Relaxed structures: In2Ga2P3As

In In2Ga2P3As, a fraction x of the Ga atoms was replaced by Al. Every composition used one cell of 8 atoms with 2 of these sites, and the atoms and the lattice relaxed.

In2Ga2P3As (Amm2), relaxed in WC (GPAW):
{"group": "Amm2", "cell": {"a": 4.049, "b": 8.074, "c": 11.498}, "sites": [["As", "2a", 0, 0, 0.3842], ["Ga", "2b", 0.5, 0, 0.5042], ["Ga", "2b", 0.5, 0, 0.9996], ["In", "4d", 0, 0.2454, 0.7478], ["P", "2a", 0, 0, 0.8847], ["P", "4e", 0.5, 0.2496, 0.1159]]}

In2Ga2P3As (Amm2), relaxed in LDA (CP2K):
{"group": "Amm2", "cell": {"a": 4.008, "b": 7.988, "c": 11.409}, "sites": [["As", "2a", 0, 0, 0.385], ["Ga", "2b", 0.5, 0, 0.5043], ["Ga", "2b", 0.5, 0, 0.9997], ["In", "4d", 0, 0.2453, 0.7478], ["P", "2a", 0, 0, 0.8859], ["P", "4e", 0.5, 0.2497, 0.1148]]}

In2AlGaP3As (Amm2), relaxed in r2SCAN (VASP):
{"group": "Amm2", "cell": {"a": 4.052, "b": 8.073, "c": 11.504}, "sites": [["Al", "2b", 0.5, 0, 0.5042], ["As", "2a", 0, 0, 0.3862], ["Ga", "2b", 0.5, 0, 0.9996], ["In", "4d", 0, 0.2462, 0.7478], ["P", "2a", 0, 0, 0.8857], ["P", "4e", 0.5, 0.2498, 0.1144]]}

In2AlGaP3As (Amm2), relaxed in PBEsol (VASP):
{"group": "Amm2", "cell": {"a": 4.044, "b": 8.059, "c": 11.455}, "sites": [["Al", "2b", 0.5, 0, 0.5047], ["As", "2a", 0, 0, 0.3858], ["Ga", "2b", 0.5, 0, 0.9994], ["In", "4d", 0, 0.246, 0.7477], ["P", "2a", 0, 0, 0.8855], ["P", "4e", 0.5, 0.2491, 0.1146]]}

In2AlGaP3As (Amm2), relaxed in WC (GPAW):
{"group": "Amm2", "cell": {"a": 4.051, "b": 8.072, "c": 11.465}, "sites": [["Al", "2b", 0.5, 0, 0.5046], ["As", "2a", 0, 0, 0.3857], ["Ga", "2b", 0.5, 0, 0.9994], ["In", "4d", 0, 0.2463, 0.7477], ["P", "2a", 0, 0, 0.8844], ["P", "4e", 0.5, 0.2499, 0.6152]]}

In2AlGaP3As (Amm2), relaxed in LDA (CP2K):
{"group": "Amm2", "cell": {"a": 4.015, "b": 8.001, "c": 11.379}, "sites": [["Al", "2b", 0.5, 0, 0.5043], ["As", "2a", 0, 0, 0.3862], ["Ga", "2b", 0.5, 0, 0.9995], ["In", "4d", 0, 0.2462, 0.7478], ["P", "2a", 0, 0, 0.8856], ["P", "4e", 0.5, 0.2495, 0.1144]]}
